Monoclinic NbWS2Te2 from first principles

The starting structure is that of WS2 (R3m), with 1/2 of the W replaced by Nb and 1/2 of the S replaced by Te in one ordered arrangement.

How was it computed?
The geometry is from r2SCAN+D3(BJ) (VASP, 450 eV cutoff) under symmetry constraints. Values from rev-vdW-DF2 (VASP) follow a separate relaxation.

Computing times, on virtual CPUs of a shared Intel Xeon server
Method | k-points | One run
r2SCAN+D3(BJ) (VASP) | 11×7×11 | not given
r2SCAN+D3(BJ) (GPAW) | 11×7×11 | 11 min on 8 CPUs
rev-vdW-DF2 (VASP) | 11×7×11 | not given
r2SCAN+rVV10 (VASP) | 11×7×11 | not given
One run is the wall time to compute the 6-atom cell from scratch, at fixed geometry with those k-points, plus any analysis of its bands, orbitals and charges, which differs between methods.

The formation energy's elemental references include the S8 molecule. The density of states is a broadened average over interpolated bands, and can be 20% or more from the value at the Fermi level itself.

Where are the atoms?
The crystal is monoclinic, Cm (No. 8), with a = 12.988 Å, b = 3.437 Å, c = 5.964 Å, β = 98.8°. Its sites are S 2a (0.1200, 0, 0.380), 2a (0.6240, 0, 0.869); Nb 2a (0.0129, 0, 0.998); Te 2a (0.8651, 0, 0.291), 2a (0.3606, 0, 0.784); W 2a (0.5112, 0, 0.510).

What does the calculation predict?
Method | Formation energy (eV/atom) | Volume per atom (Å³) | Density of states at E_F (states/eV per atom)
r2SCAN+D3(BJ) | −0.675 | 21.92 | 0.61
rev-vdW-DF2 | −0.632 | 21.81 | 0.73

It has no band gap in r2SCAN+D3(BJ), and the states at the Fermi level are mainly Nb d and W d.